Relaxed structures: HgTe

Hydrostatic pressure was applied to HgTe. The atoms and the lattice relaxed at each pressure.

HgTe (F-43m), at 1 GPa, relaxed in PBE (GPAW):
{"group": "F-43m", "cell": {"a": 6.585}, "sites": [["Hg", "4a", 0, 0, 0], ["Te", "4c", 0.25, 0.25, 0.25]]}

HgTe (F-43m), at 2 GPa, relaxed in PBE (GPAW):
{"group": "F-43m", "cell": {"a": 6.533}, "sites": [["Hg", "4a", 0, 0, 0], ["Te", "4c", 0.25, 0.25, 0.25]]}

HgTe (F-43m), at 3 GPa, relaxed in PBE (GPAW):
{"group": "F-43m", "cell": {"a": 6.487}, "sites": [["Hg", "4a", 0, 0, 0], ["Te", "4c", 0.25, 0.25, 0.25]]}

HgTe (F-43m), at 4 GPa, relaxed in PBE (GPAW):
{"group": "F-43m", "cell": {"a": 6.446}, "sites": [["Hg", "4a", 0, 0, 0], ["Te", "4c", 0.25, 0.25, 0.25]]}
